Relaxed structures: CrCo2Al

Biaxial strain was applied to CrCo2Al in the (001) plane. Positive strain is tensile. The atoms and the rest of the lattice relaxed, so that the only stress is the imposed one.

CrCo2Al (Fm-3m), spin-polarized, relaxed in r2SCAN (our DFT code):
{"group": "Fm-3m", "cell": {"a": 5.665}, "sites": [["Al", "4b", 0, 0, 0.5], ["Co", "8c", 0.25, 0.25, 0.25], ["Cr", "4a", 0, 0, 0]]}

CrCo2Al (Fm-3m), spin-polarized, relaxed in optB88-vdW (VASP):
{"group": "Fm-3m", "cell": {"a": 5.688}, "sites": [["Al", "4b", 0, 0, 0.5], ["Co", "8c", 0.25, 0.25, 0.25], ["Cr", "4a", 0, 0, 0]]}

CrCo2Al (Fm-3m), spin-polarized, relaxed in HSE06 (our DFT code):
{"group": "Fm-3m", "cell": {"a": 5.684}, "sites": [["Al", "4b", 0, 0, 0.5], ["Co", "8c", 0.25, 0.25, 0.25], ["Cr", "4a", 0, 0, 0]]}

CrCo2Al (Fm-3m), -1% biaxial strain in the (001) plane, spin-polarized, relaxed in r2SCAN (our DFT code):
{"group": "I4/mmm", "cell": {"a": 3.966, "c": 5.732}, "sites": [["Al", "2b", 0, 0, 0.5], ["Co", "4d", 0, 0.5, 0.25], ["Cr", "2a", 0, 0, 0]]}

CrCo2Al (Fm-3m), -1% biaxial strain in the (001) plane, spin-polarized, relaxed in PBEsol (our DFT code):
{"group": "I4/mmm", "cell": {"a": 3.947, "c": 5.713}, "sites": [["Al", "2b", 0, 0, 0.5], ["Co", "4d", 0, 0.5, 0.25], ["Cr", "2a", 0, 0, 0]]}

CrCo2Al (Fm-3m), -1% biaxial strain in the (001) plane, spin-polarized, relaxed in optB88-vdW (VASP):
{"group": "I4/mmm", "cell": {"a": 3.982, "c": 5.765}, "sites": [["Al", "2b", 0, 0, 0.5], ["Co", "4d", 0, 0.5, 0.25], ["Cr", "2a", 0, 0, 0]]}

CrCo2Al (Fm-3m), -1% biaxial strain in the (001) plane, spin-polarized, relaxed in HSE06 (our DFT code):
{"group": "I4/mmm", "cell": {"a": 3.979, "c": 5.74}, "sites": [["Al", "2b", 0, 0, 0.5], ["Co", "4d", 0, 0.5, 0.25], ["Cr", "2a", 0, 0, 0]]}

CrCo2Al (Fm-3m), +1% biaxial strain in the (001) plane, spin-polarized, relaxed in r2SCAN (our DFT code):
{"group": "I4/mmm", "cell": {"a": 4.046, "c": 5.604}, "sites": [["Al", "2b", 0, 0, 0.5], ["Co", "4d", 0, 0.5, 0.25], ["Cr", "2a", 0, 0, 0]]}

CrCo2Al (Fm-3m), +1% biaxial strain in the (001) plane, spin-polarized, relaxed in PBEsol (our DFT code):
{"group": "I4/mmm", "cell": {"a": 4.027, "c": 5.568}, "sites": [["Al", "2b", 0, 0, 0.5], ["Co", "4d", 0, 0.5, 0.25], ["Cr", "2a", 0, 0, 0]]}

CrCo2Al (Fm-3m), +1% biaxial strain in the (001) plane, spin-polarized, relaxed in optB88-vdW (VASP):
{"group": "I4/mmm", "cell": {"a": 4.062, "c": 5.614}, "sites": [["Al", "2b", 0, 0, 0.5], ["Co", "4d", 0, 0.5, 0.25], ["Cr", "2a", 0, 0, 0]]}

CrCo2Al (Fm-3m), +1% biaxial strain in the (001) plane, spin-polarized, relaxed in HSE06 (our DFT code):
{"group": "I4/mmm", "cell": {"a": 4.059, "c": 5.63}, "sites": [["Al", "2b", 0, 0, 0.5], ["Co", "4d", 0, 0.5, 0.25], ["Cr", "2a", 0, 0, 0]]}

CrCo2Al (Fm-3m), +2% biaxial strain in the (001) plane, spin-polarized, relaxed in r2SCAN (our DFT code):
{"group": "I4/mmm", "cell": {"a": 4.086, "c": 5.545}, "sites": [["Al", "2b", 0, 0, 0.5], ["Co", "4d", 0, 0.5, 0.25], ["Cr", "2a", 0, 0, 0]]}

CrCo2Al (Fm-3m), +2% biaxial strain in the (001) plane, spin-polarized, relaxed in PBEsol (our DFT code):
{"group": "I4/mmm", "cell": {"a": 4.067, "c": 5.497}, "sites": [["Al", "2b", 0, 0, 0.5], ["Co", "4d", 0, 0.5, 0.25], ["Cr", "2a", 0, 0, 0]]}

CrCo2Al (Fm-3m), +2% biaxial strain in the (001) plane, spin-polarized, relaxed in optB88-vdW (VASP):
{"group": "I4/mmm", "cell": {"a": 4.103, "c": 5.542}, "sites": [["Al", "2b", 0, 0, 0.5], ["Co", "4d", 0, 0.5, 0.25], ["Cr", "2a", 0, 0, 0]]}

CrCo2Al (Fm-3m), +2% biaxial strain in the (001) plane, other dimensions held, spin-polarized, relaxed in r2SCAN (our DFT code):
{"group": "I4/mmm", "cell": {"a": 4.086, "c": 5.665}, "sites": [["Al", "2b", 0, 0, 0.5], ["Co", "4d", 0, 0.5, 0.25], ["Cr", "2a", 0, 0, 0]]}

CrCo2Al (Fm-3m), +2% biaxial strain in the (001) plane, other dimensions held, spin-polarized, relaxed in PBEsol (our DFT code):
{"group": "I4/mmm", "cell": {"a": 4.067, "c": 5.639}, "sites": [["Al", "2b", 0, 0, 0.5], ["Co", "4d", 0, 0.5, 0.25], ["Cr", "2a", 0, 0, 0]]}

CrCo2Al (Fm-3m), +2% biaxial strain in the (001) plane, other dimensions held, spin-polarized, relaxed in optB88-vdW (VASP):
{"group": "I4/mmm", "cell": {"a": 4.103, "c": 5.688}, "sites": [["Al", "2b", 0, 0, 0.5], ["Co", "4d", 0, 0.5, 0.25], ["Cr", "2a", 0, 0, 0]]}

CrCo2Al (Fm-3m), +2% biaxial strain in the (001) plane, other dimensions held, spin-polarized, relaxed in HSE06 (our DFT code) (doubtful):
{"group": "I4/mmm", "cell": {"a": 4.099, "c": 5.684}, "sites": [["Al", "2b", 0, 0, 0.5], ["Co", "4d", 0, 0.5, 0.25], ["Cr", "2a", 0, 0, 0]]}
